Crystal record: CsLiSn4Cl10 (I422)

CsLiSn4Cl10 was derived from KLiSn4I10 (I422; itself made from KSn2I5 by substitution) by replacing I by Cl, then replacing K by Cs.

How was it computed?
The geometry is from r2SCAN (VASP, 520 eV cutoff) under symmetry constraints. Single-point runs followed with the hybrid HSE06@PBE (GPAW). Values from PBEsol (GPAW) follow a separate relaxation.

Computing times, on virtual CPUs of a shared Intel Xeon server
Method | k-points | One run
r2SCAN (VASP) | 4×4×4 | not given
PBEsol (GPAW) | 4×4×4 | 3.2 min on 4 CPUs
r2SCAN+rVV10 (VASP) | 4×4×4 | not given
HSE06@PBE (GPAW) | 3×3×3 | 9 min on 6 CPUs
One run is the wall time to compute the 16-atom cell from scratch, at fixed geometry with those k-points, plus any analysis of its bands, orbitals and charges, which differs between methods.

A machine-learned potential finds that this structure, once disturbed, distorts and gains at least 43 meV per atom.

What does the calculation predict?
Method | Band gap (eV) | Formation energy (eV/atom) | Volume per atom (Å³) | Harmonic-mean electron mass (m_e)
r2SCAN | 3.29 | −1.347 | 28.59 | n/a
HSE06@PBE | 3.76 | n/a | n/a | n/a
PBEsol | 2.77 | −1.260 | 26.59 | 0.573

In r2SCAN the gap is nearly direct; the valence edge is mainly Cl p and Sn s; the conduction edge is mainly Sn p.

What is known of its stability?
At 0 K, the machine-learned potential MACE-MPA-0 finds it unstable, with imaginary vibration at the zone centre (down to 165i cm⁻¹).

Where are the atoms?
The crystal is tetragonal (I422). Its primitive cell in extended XYZ format, in Å:
16
Lattice="-3.9774 3.9774 7.2288 3.9774 -3.9774 7.2288 3.9774 3.9774 -7.2288" pbc="T T T"
Li 0 0 7.229
Cs 0 0 0
Sn 5.36 1.383 3.614
Sn -1.383 5.36 3.614
Sn 1.383 2.595 3.614
Sn 2.595 -1.383 3.614
Cl 0 0 11.094
Cl 0 0 3.364
Cl 1.543 5.196 1.691
Cl 2.759 1.543 1.691
Cl 1.218 2.435 8.92
Cl 1.543 2.759 -1.691
Cl 2.435 1.218 5.537
Cl 5.196 1.543 -1.691
Cl -1.218 2.435 5.537
Cl 2.435 -1.218 8.92